Relaxed structures: La5P4S

In La5P4S, every La atom was replaced by Y, Ce or Pr. Each began in the structure of La5P4S, and the atoms and the lattice relaxed within its symmetry.

La5P4S (Immm), relaxed in r2SCAN:
{"group": "Immm", "cell": {"a": 4.27, "b": 6.028, "c": 21.338}, "sites": [["La", "2a", 0, 0, 0], ["La", "4i", 0, 0, 0.2001], ["La", "4i", 0, 0, 0.3975], ["P", "4j", 0, 0.5, 0.1987], ["P", "4j", 0, 0.5, 0.4015], ["S", "2d", 0, 0.5, 0]]}

La5P4S (Immm), relaxed in HSE06:
{"group": "Immm", "cell": {"a": 4.251, "b": 6.003, "c": 21.248}, "sites": [["La", "2a", 0, 0, 0], ["La", "4i", 0, 0, 0.2001], ["La", "4i", 0, 0, 0.3972], ["P", "4j", 0, 0.5, 0.1987], ["P", "4j", 0, 0.5, 0.4015], ["S", "2d", 0, 0.5, 0]]}

Y5P4S (Immm), relaxed in r2SCAN:
{"group": "Immm", "cell": {"a": 3.999, "b": 5.648, "c": 19.99}, "sites": [["P", "4j", 0, 0.5, 0.1994], ["P", "4j", 0, 0.5, 0.4014], ["S", "2d", 0, 0.5, 0], ["Y", "2a", 0, 0, 0], ["Y", "4i", 0, 0, 0.1999], ["Y", "4i", 0, 0, 0.3967]]}

Y5P4S (Immm), relaxed in HSE06:
{"group": "Immm", "cell": {"a": 3.986, "b": 5.629, "c": 19.922}, "sites": [["P", "4j", 0, 0.5, 0.1994], ["P", "4j", 0, 0.5, 0.4014], ["S", "2d", 0, 0.5, 0], ["Y", "2a", 0, 0, 0], ["Y", "4i", 0, 0, 0.1999], ["Y", "4i", 0, 0, 0.3966]]}

Ce5P4S (Immm), spin-polarized, relaxed in HSE06 (doubtful):
{"group": "Immm", "cell": {"a": 4.201, "b": 5.929, "c": 20.993}, "sites": [["Ce", "2a", 0, 0, 0], ["Ce", "4i", 0, 0, 0.2001], ["Ce", "4i", 0, 0, 0.3972], ["P", "4j", 0, 0.5, 0.1988], ["P", "4j", 0, 0.5, 0.4015], ["S", "2d", 0, 0.5, 0]]}
